Relaxed structures: TiRuFeAl

In TiRuFeAl, every Ru atom was replaced by Cu or Os. Each began in the structure of TiRuFeAl, and the atoms and the lattice relaxed within its symmetry.

TiRuFeAl (F-43m), spin-polarized, relaxed in WC (GPAW):
{"group": "F-43m", "cell": {"a": 5.927}, "sites": [["Al", "4b", 0, 0, 0.5], ["Fe", "4c", 0.25, 0.25, 0.25], ["Ru", "4d", 0.25, 0.25, 0.75], ["Ti", "4a", 0, 0, 0]]}

TiRuFeAl (F-43m), spin-polarized, relaxed in r2SCAN (VASP):
{"group": "F-43m", "cell": {"a": 5.962}, "sites": [["Al", "4b", 0, 0, 0.5], ["Fe", "4c", 0.25, 0.25, 0.25], ["Ru", "4d", 0.25, 0.25, 0.75], ["Ti", "4a", 0, 0, 0]]}

TiRuFeAl (F-43m), spin-polarized, relaxed in SCAN+rVV10 (VASP):
{"group": "F-43m", "cell": {"a": 5.92}, "sites": [["Al", "4b", 0, 0, 0.5], ["Fe", "4c", 0.25, 0.25, 0.25], ["Ru", "4d", 0.25, 0.25, 0.75], ["Ti", "4a", 0, 0, 0]]}

TiCuFeAl (F-43m), relaxed in WC (GPAW):
{"group": "F-43m", "cell": {"a": 5.874}, "sites": [["Al", "4b", 0, 0, 0.5], ["Cu", "4d", 0.25, 0.25, 0.75], ["Fe", "4c", 0.25, 0.25, 0.25], ["Ti", "4a", 0, 0, 0]]}

TiCuFeAl (F-43m), relaxed in HSE06 (our DFT code):
{"group": "F-43m", "cell": {"a": 5.882}, "sites": [["Al", "4b", 0, 0, 0.5], ["Cu", "4d", 0.25, 0.25, 0.75], ["Fe", "4c", 0.25, 0.25, 0.25], ["Ti", "4a", 0, 0, 0]]}

TiOsFeAl (F-43m), spin-polarized, relaxed in WC (GPAW):
{"group": "F-43m", "cell": {"a": 5.953}, "sites": [["Al", "4b", 0, 0, 0.5], ["Fe", "4c", 0.25, 0.25, 0.25], ["Os", "4d", 0.25, 0.25, 0.75], ["Ti", "4a", 0, 0, 0]]}

TiOsFeAl (F-43m), spin-polarized, relaxed in r2SCAN (VASP):
{"group": "F-43m", "cell": {"a": 5.981}, "sites": [["Al", "4b", 0, 0, 0.5], ["Fe", "4c", 0.25, 0.25, 0.25], ["Os", "4d", 0.25, 0.25, 0.75], ["Ti", "4a", 0, 0, 0]]}

TiOsFeAl (F-43m), spin-polarized, relaxed in SCAN+rVV10 (VASP):
{"group": "F-43m", "cell": {"a": 5.935}, "sites": [["Al", "4b", 0, 0, 0.5], ["Fe", "4c", 0.25, 0.25, 0.25], ["Os", "4d", 0.25, 0.25, 0.75], ["Ti", "4a", 0, 0, 0]]}
